Relaxed structures: In2GaP2As

One point defect at a time was put into In2GaP2As: In-on-Ga antisite (next to 3 As and 1 P); In vacancy (site 3 of 4); In vacancy (site 4 of 4). The perfect cell has 36 atoms. Its lattice was held, and the atoms relaxed.

In2GaP2As (Cm), relaxed in r2SCAN+D4:
{"group": "Cm", "cell": {"a": 17.89, "b": 4.097, "c": 8.214, "beta": 103.21}, "sites": [["As", "2a", 0.2541, 0.5, 0.1353], ["As", "2a", 0.4152, 0, 0.4452], ["Ga", "2a", 0.1696, 0.5, 0.334], ["Ga", "2a", 0.333, 0, 0.1651], ["In", "2a", 0.0062, 0, 0.4936], ["In", "2a", 0.1646, 0.5, 0.834], ["In", "2a", 0.3299, 0, 0.6656], ["In", "2a", 0.4979, 0.5, 0.0095], ["P", "2a", 0.0798, 0, 0.7948], ["P", "2a", 0.0953, 0, 0.2925], ["P", "2a", 0.2438, 0.5, 0.6128], ["P", "2a", 0.4106, 0, 0.9676]]}

A neutral In-on-Ga antisite (next to 3 As and 1 P) in In2GaP2As (Cm), 36-atom cell, relaxed in r2SCAN:
36
Lattice="1.8874 4.112 -8.0225 -8.9796 6.168 -0.0034 8.9796 6.168 0.0034" pbc="T T T"
P 3.436 6.168 -7.79
P 3.429 14.392 -7.75
P 3.326 10.28 -7.659
In -1.378 6.176 -6.661
In 7.593 8.207 -6.67
In -1.392 10.289 -6.699
P 0.044 8.238 -6.374
P 9.026 10.269 -6.401
P 0.055 12.334 -6.348
In 4.334 6.167 -5.383
In -4.666 8.224 -5.339
In 4.291 10.281 -5.289
P -3.229 6.165 -4.911
P 5.752 8.23 -4.909
P -3.219 10.277 -4.919
In 0.813 4.099 -4.001
In 0.82 8.241 -3.979
In 0.826 12.332 -3.945
As 2.328 6.166 -3.717
As -6.619 8.225 -3.588
As 2.356 10.28 -3.528
Ga -2.408 6.168 -2.683
Ga 6.593 8.246 -2.685
Ga -2.383 10.259 -2.693
P -1.133 4.124 -2.361
P -1.135 8.211 -2.351
P -1.161 12.337 -2.346
Ga -5.67 8.197 -1.351
In 3.319 6.167 -1.327
Ga 3.313 10.307 -1.298
As 4.745 3.996 -1.078
As -4.303 6.172 -1.093
As 4.749 8.334 -1.065
In 0.027 4.096 -0.064
In 0.024 8.241 -0.053
In 0.055 12.335 -0.078

A neutral In-on-Ga antisite (next to 3 As and 1 P) in In2GaP2As (Cm), 36-atom cell, relaxed in PBEsol:
36
Lattice="1.8811 4.0992 -7.995 -8.9366 6.1488 -0.0003 8.9365 6.1487 0.0003" pbc="T T T"
P 3.418 6.149 -7.761
P 3.41 14.347 -7.721
P 3.309 10.248 -7.632
In -1.382 10.257 -6.674
In -1.367 6.156 -6.636
In 7.56 8.182 -6.649
P 0.046 8.212 -6.353
P 8.985 10.237 -6.383
P 0.057 12.295 -6.326
In 4.318 6.148 -5.368
In -4.641 8.199 -5.321
In 4.273 10.249 -5.275
P -3.212 6.146 -4.895
P 5.726 8.205 -4.896
P -3.201 10.245 -4.903
In 0.807 4.086 -3.988
In 0.815 8.215 -3.965
In 0.821 12.293 -3.932
As 2.319 6.147 -3.707
As -6.587 8.2 -3.577
As 2.346 10.248 -3.518
Ga -2.392 6.148 -2.673
Ga 6.567 8.219 -2.679
Ga -2.367 10.228 -2.683
P -1.126 4.112 -2.351
P -1.128 8.185 -2.341
P -1.154 12.298 -2.336
In 3.302 6.148 -1.321
Ga -5.644 8.172 -1.341
Ga 3.296 10.274 -1.289
As 4.723 3.985 -1.076
As -4.282 6.154 -1.087
As 4.727 8.307 -1.061
In 0.027 4.083 -0.064
In 0.024 8.215 -0.053
In 0.055 12.297 -0.077

A neutral In-on-Ga antisite (next to 3 As and 1 P) in In2GaP2As (Cm), 36-atom cell, relaxed in r2SCAN+D4:
36
Lattice="1.88 4.0971 -7.9961 -8.9449 6.1456 -0.0036 8.9449 6.1456 0.0036" pbc="T T T"
P 3.424 6.146 -7.765
P 3.417 14.34 -7.724
P 3.313 10.243 -7.633
In -1.387 10.252 -6.678
In -1.373 6.154 -6.639
In 7.562 8.177 -6.649
P 0.045 8.208 -6.354
P 8.992 10.232 -6.382
P 0.056 12.289 -6.327
In 4.318 6.144 -5.366
In -4.649 8.194 -5.322
In 4.273 10.244 -5.271
P -3.217 6.142 -4.893
P 5.729 8.201 -4.891
P -3.206 10.24 -4.902
In 0.807 4.084 -3.988
In 0.815 8.211 -3.965
In 0.82 12.287 -3.932
As 2.319 6.144 -3.706
As -6.594 8.195 -3.577
As 2.346 10.243 -3.515
Ga -2.399 6.145 -2.673
Ga 6.569 8.215 -2.675
Ga -2.373 10.222 -2.683
P -1.13 4.11 -2.353
P -1.132 8.181 -2.342
P -1.159 12.292 -2.337
In 3.307 6.145 -1.323
Ga -5.647 8.167 -1.347
Ga 3.302 10.27 -1.293
As 4.727 3.981 -1.075
As -4.286 6.15 -1.09
As 4.732 8.305 -1.061
In 0.028 4.08 -0.065
In 0.025 8.212 -0.054
In 0.056 12.291 -0.078

A neutral In vacancy (site 3 of 4) in In2GaP2As (Cm), 36-atom cell, relaxed in r2SCAN:
35
Lattice="1.8874 4.112 -8.0225 -8.9796 6.168 -0.0034 8.9796 6.168 0.0034" pbc="T T T"
P 3.43 10.271 -7.805
P 3.421 14.4 -7.754
P 3.461 6.174 -7.624
In -1.381 6.167 -6.673
In 7.51 8.2 -6.615
In -1.471 10.302 -6.615
P 0.052 8.242 -6.363
P 9.027 10.261 -6.351
P 0.047 12.336 -6.376
In 4.324 10.214 -5.363
In -4.654 8.295 -5.33
P -3.247 6.167 -4.917
P 5.626 8.066 -4.898
P -3.352 10.448 -4.892
In 0.908 4.215 -3.957
In 0.917 8.12 -3.97
In 0.796 12.335 -3.956
As 2.703 6.165 -3.811
As -6.62 8.231 -3.565
As 2.371 10.274 -3.578
Ga -2.416 6.169 -2.681
Ga 6.549 8.214 -2.724
Ga -2.437 10.283 -2.721
P -1.133 4.125 -2.38
P -1.126 8.206 -2.385
P -1.168 12.336 -2.328
Ga 3.292 6.159 -1.425
Ga -5.739 8.229 -1.262
Ga 3.314 10.281 -1.314
As 4.674 4.1 -1.067
As -4.311 6.18 -1.066
As 4.681 8.222 -1.079
In 0.072 4.057 -0.072
In -8.899 6.224 -0.053
In 0.045 8.225 -0.081

A neutral In vacancy (site 3 of 4) in In2GaP2As (Cm), 36-atom cell, relaxed in PBEsol:
35
Lattice="1.8811 4.0992 -7.995 -8.9366 6.1488 -0.0003 8.9365 6.1487 0.0003" pbc="T T T"
P 3.415 10.237 -7.803
P 3.396 14.358 -7.717
P 3.45 6.154 -7.512
In -1.371 6.15 -6.647
In 7.445 8.174 -6.566
In -1.49 10.27 -6.556
P 0.037 12.298 -6.352
P 0.052 8.222 -6.335
P 8.978 10.22 -6.323
In 4.327 10.166 -5.369
In -4.612 8.282 -5.302
P -3.238 6.145 -4.9
P 5.525 7.963 -4.89
P -3.403 10.486 -4.871
In 0.937 8.049 -3.957
In 0.928 4.247 -3.944
As 2.839 6.144 -3.906
In 0.787 12.303 -3.944
As 2.371 10.233 -3.577
As -6.577 8.216 -3.531
Ga -2.4 6.148 -2.667
Ga 6.519 8.202 -2.75
Ga -2.426 10.242 -2.729
P -1.116 4.111 -2.377
P -1.111 8.18 -2.386
P -1.168 12.3 -2.315
Ga 3.277 6.14 -1.462
Ga 3.295 10.252 -1.306
Ga -5.729 8.208 -1.214
As 4.655 4.088 -1.057
As 4.664 8.194 -1.081
As -4.29 6.164 -1.046
In 0.07 4.033 -0.071
In 0.04 8.199 -0.083
In 0.076 0.069 -0.046

A neutral In vacancy (site 3 of 4) in In2GaP2As (Cm), 36-atom cell, relaxed in r2SCAN+D4:
35
Lattice="1.88 4.0971 -7.9961 -8.9449 6.1456 -0.0036 8.9449 6.1456 0.0036" pbc="T T T"
P 3.418 10.233 -7.79
P 3.406 14.348 -7.725
P 3.453 6.152 -7.571
In -1.377 6.145 -6.65
In 7.471 8.169 -6.585
In -1.476 10.266 -6.584
P 0.046 12.291 -6.355
P 0.05 8.216 -6.342
P 8.99 10.22 -6.327
In 4.312 10.17 -5.354
In -4.632 8.27 -5.309
P -3.239 6.144 -4.901
P 5.581 8.011 -4.886
P -3.362 10.435 -4.875
In 0.92 8.079 -3.958
In 0.912 4.212 -3.943
In 0.791 12.292 -3.943
As 2.731 6.143 -3.825
As 2.365 10.235 -3.568
As -6.592 8.204 -3.544
Ga -2.407 6.145 -2.671
Ga 6.523 8.187 -2.726
Ga -2.428 10.244 -2.718
P -1.128 4.109 -2.375
P -1.121 8.176 -2.382
P -1.166 12.293 -2.319
Ga 3.285 6.136 -1.43
Ga 3.301 10.244 -1.309
Ga -5.718 8.2 -1.245
As 4.659 4.085 -1.061
As -4.294 6.158 -1.059
As 4.665 8.192 -1.078
In 0.072 4.038 -0.072
In -8.865 6.206 -0.051
In 0.043 8.195 -0.084

A neutral In vacancy (site 4 of 4) in In2GaP2As (Cm), 36-atom cell, spin-polarized, relaxed in r2SCAN:
35
Lattice="1.8874 4.112 -8.0225 -8.9796 6.168 -0.0034 8.9796 6.168 0.0034" pbc="T T T"
In 1.856 12.349 -8.015
P 3.455 6.163 -7.783
P 3.421 10.306 -7.757
P 3.451 14.369 -7.772
In -1.363 6.183 -6.698
In 7.641 8.137 -6.676
In -1.3 10.366 -6.63
P 0.093 8.244 -6.362
P 9.05 10.258 -6.412
P 0.173 12.358 -6.1
In 4.314 6.166 -5.341
In -4.72 8.186 -5.313
In 4.249 10.318 -5.297
P -3.196 6.167 -4.933
P 5.731 8.249 -4.944
P -3.244 10.255 -4.938
In 0.866 3.96 -3.992
In 0.875 8.372 -3.938
As 2.341 6.158 -3.581
As -6.74 7.846 -3.625
As 2.244 10.662 -3.596
Ga -2.38 6.172 -2.7
Ga 6.566 8.236 -2.723
Ga -2.427 10.264 -2.711
P -1.125 4.099 -2.373
P 7.751 6.164 -2.316
P -1.136 8.241 -2.346
Ga -5.684 8.163 -1.408
Ga 3.295 10.33 -1.387
Ga 3.3 6.169 -1.321
As 4.655 4.086 -1.102
As -4.247 6.175 -1.058
As 4.669 8.235 -1.113
In 0.075 4.115 -0.081
In 0.096 12.319 -0.105

A neutral In vacancy (site 4 of 4) in In2GaP2As (Cm), 36-atom cell, spin-polarized, relaxed in PBEsol:
35
Lattice="1.8811 4.0992 -7.995 -8.9366 6.1488 -0.0003 8.9365 6.1487 0.0003" pbc="T T T"
In 1.854 12.318 -7.966
P 3.422 6.128 -7.76
P 3.4 10.274 -7.712
P 3.422 14.344 -7.736
In -1.372 6.167 -6.68
In 7.594 8.106 -6.648
In -1.292 10.341 -6.575
P 8.998 10.224 -6.4
P 0.091 8.22 -6.325
P 0.195 12.328 -6.01
In 4.293 6.142 -5.332
In -4.714 8.166 -5.279
In 4.219 10.285 -5.261
P -3.188 6.153 -4.904
P 5.697 8.221 -4.914
P -3.234 10.221 -4.898
In 0.854 3.94 -3.985
In 0.874 8.348 -3.904
As 2.331 6.131 -3.566
As -6.765 7.747 -3.634
As 2.183 10.704 -3.594
Ga -2.36 6.152 -2.679
Ga 6.588 8.143 -2.708
Ga -2.359 10.297 -2.681
P -1.024 12.29 -2.496
P -1.122 4.073 -2.359
P -1.134 8.227 -2.313
Ga -5.675 8.135 -1.415
Ga 3.264 10.302 -1.389
Ga 3.289 6.147 -1.304
As 4.643 4.068 -1.111
As 4.654 8.209 -1.129
As -4.23 6.161 -1.042
In 0.043 12.281 -0.173
In 0.073 4.098 -0.077

A neutral In vacancy (site 4 of 4) in In2GaP2As (Cm), 36-atom cell, spin-polarized, relaxed in r2SCAN+D4:
35
Lattice="1.88 4.0971 -7.9961 -8.9449 6.1456 -0.0036 8.9449 6.1456 0.0036" pbc="T T T"
In 1.848 12.305 -7.982
P 3.444 6.141 -7.76
P 3.409 10.269 -7.729
P 3.439 14.316 -7.745
In -1.36 6.162 -6.678
In 7.61 8.106 -6.654
In -1.296 10.329 -6.604
P 9.017 10.22 -6.397
P 0.094 8.215 -6.338
P 0.176 12.313 -6.062
In 4.295 6.143 -5.324
In -4.711 8.154 -5.29
In 4.225 10.283 -5.275
P -3.184 6.145 -4.915
P 5.706 8.222 -4.927
P -3.236 10.214 -4.92
In 0.864 3.942 -3.982
In 0.874 8.345 -3.92
As 2.331 6.135 -3.568
As -6.732 7.796 -3.615
As 2.221 10.644 -3.583
Ga -2.368 6.149 -2.69
Ga 6.547 8.202 -2.716
Ga -2.411 10.23 -2.702
P -1.12 4.084 -2.365
P 7.741 6.141 -2.329
P -1.133 8.211 -2.332
Ga -5.662 8.134 -1.41
Ga 3.283 10.294 -1.384
Ga 3.29 6.147 -1.315
As 4.64 4.071 -1.1
As -4.229 6.154 -1.054
As 4.653 8.206 -1.114
In 0.076 4.1 -0.081
In 0.098 12.275 -0.115
